Relaxed structures: Sn4S3Se4Te

Superlattices of Sn4S3Se4Te and Ge4S3Se4Te were built with (0001) interfaces. Each has n planes of Sn and then n of Ge, and n was varied. Indices refer to the conventional cell of the ordered crystal (P3m1). Each stands free: its atoms and lattice relaxed, so the two kinds of layer share one in-plane lattice. The two pure crystals are given unstrained, in the same structure.

Sn2Ge2S3Se4Te (P3m1), 2 + 2 superlattice, relaxed in rev-vdW-DF2 (VASP):
{"group": "P3m1", "cell": {"a": 3.698, "c": 24.097}, "sites": [["Ge", "1a", 0, 0, 0.5523], ["Ge", "1b", "1/3", "2/3", 0.3201], ["S", "1b", "1/3", "2/3", 0.14], ["S", "1c", "2/3", "1/3", 0.4961], ["S", "1c", "2/3", "1/3", 0.7305], ["Se", "1a", 0, 0, 0.3819], ["Se", "1b", "1/3", "2/3", 0.614], ["Se", "1c", "2/3", "1/3", 0.0091], ["Se", "1c", "2/3", "1/3", 0.2575], ["Sn", "1a", 0, 0, 0.0784], ["Sn", "1b", "1/3", "2/3", 0.792], ["Te", "1a", 0, 0, 0.878]]}

Sn2Ge2S3Se4Te (P3m1), 4 + 4 superlattice, relaxed in r2SCAN+D3(BJ) (VASP):
{"group": "P3m1", "cell": {"a": 3.67, "c": 49.221}, "sites": [["Ge", "1a", 0, 0, 0.2798], ["Ge", "1a", 0, 0, 0.5311], ["Ge", "1b", "1/3", "2/3", 0.1628], ["Ge", "1b", "1/3", "2/3", 0.396], ["S", "1b", "1/3", "2/3", 0.0718], ["S", "1b", "1/3", "2/3", 0.5579], ["S", "1c", "2/3", "1/3", 0.2528], ["S", "1c", "2/3", "1/3", 0.3696], ["S", "1c", "2/3", "1/3", 0.7475], ["S", "1c", "2/3", "1/3", 0.8726], ["Se", "1a", 0, 0, 0.1925], ["Se", "1a", 0, 0, 0.6848], ["Se", "1b", "1/3", "2/3", 0.3093], ["Se", "1b", "1/3", "2/3", 0.8102], ["Se", "1c", "2/3", "1/3", 0.009], ["Se", "1c", "2/3", "1/3", 0.1329], ["Se", "1c", "2/3", "1/3", 0.5013], ["Se", "1c", "2/3", "1/3", 0.6188], ["Sn", "1a", 0, 0, 0.0422], ["Sn", "1a", 0, 0, 0.7773], ["Sn", "1b", "1/3", "2/3", 0.6518], ["Sn", "1b", "1/3", "2/3", 0.9022], ["Te", "1a", 0, 0, 0.4337], ["Te", "1a", 0, 0, 0.942]]}

Sn2Ge2S3Se4Te (P3m1), 4 + 4 superlattice, relaxed in rev-vdW-DF2 (VASP):
{"group": "P3m1", "cell": {"a": 3.697, "c": 48.504}, "sites": [["Ge", "1a", 0, 0, 0.2792], ["Ge", "1a", 0, 0, 0.5314], ["Ge", "1b", "1/3", "2/3", 0.1635], ["Ge", "1b", "1/3", "2/3", 0.395], ["S", "1b", "1/3", "2/3", 0.0739], ["S", "1b", "1/3", "2/3", 0.5592], ["S", "1c", "2/3", "1/3", 0.2512], ["S", "1c", "2/3", "1/3", 0.3679], ["S", "1c", "2/3", "1/3", 0.7463], ["S", "1c", "2/3", "1/3", 0.8709], ["Se", "1a", 0, 0, 0.1943], ["Se", "1a", 0, 0, 0.6854], ["Se", "1b", "1/3", "2/3", 0.3098], ["Se", "1b", "1/3", "2/3", 0.8111], ["Se", "1c", "2/3", "1/3", 0.0089], ["Se", "1c", "2/3", "1/3", 0.1324], ["Se", "1c", "2/3", "1/3", 0.5003], ["Se", "1c", "2/3", "1/3", 0.617], ["Sn", "1a", 0, 0, 0.0433], ["Sn", "1a", 0, 0, 0.7771], ["Sn", "1b", "1/3", "2/3", 0.6512], ["Sn", "1b", "1/3", "2/3", 0.9014], ["Te", "1a", 0, 0, 0.4352], ["Te", "1a", 0, 0, 0.944]]}

Ge4S3Se4Te (P3m1), relaxed in r2SCAN+D3(BJ) (VASP) (doubtful):
{"group": "P3m1", "cell": {"a": 3.531, "c": 24.711}, "sites": [["Ge", "1a", 0, 0, 0.0747], ["Ge", "1a", 0, 0, 0.5559], ["Ge", "1c", "2/3", "1/3", 0.3149], ["Ge", "1c", "2/3", "1/3", 0.7947], ["S", "1b", "1/3", "2/3", 0.5009], ["S", "1b", "1/3", "2/3", 0.7416], ["S", "1c", "2/3", "1/3", 0.1293], ["Se", "1a", 0, 0, 0.3758], ["Se", "1b", "1/3", "2/3", 0.0137], ["Se", "1b", "1/3", "2/3", 0.2539], ["Se", "1c", "2/3", "1/3", 0.6164], ["Te", "1a", 0, 0, 0.8782]]}

Ge4S3Se4Te (P3m1), relaxed in rev-vdW-DF2 (VASP):
{"group": "P3m1", "cell": {"a": 3.543, "c": 24.623}, "sites": [["Ge", "1a", 0, 0, 0.0766], ["Ge", "1a", 0, 0, 0.5538], ["Ge", "1c", "2/3", "1/3", 0.3138], ["Ge", "1c", "2/3", "1/3", 0.7928], ["S", "1b", "1/3", "2/3", 0.4975], ["S", "1b", "1/3", "2/3", 0.7387], ["S", "1c", "2/3", "1/3", 0.1325], ["Se", "1a", 0, 0, 0.3766], ["Se", "1b", "1/3", "2/3", 0.0137], ["Se", "1b", "1/3", "2/3", 0.2506], ["Se", "1c", "2/3", "1/3", 0.6158], ["Te", "1a", 0, 0, 0.8877]]}
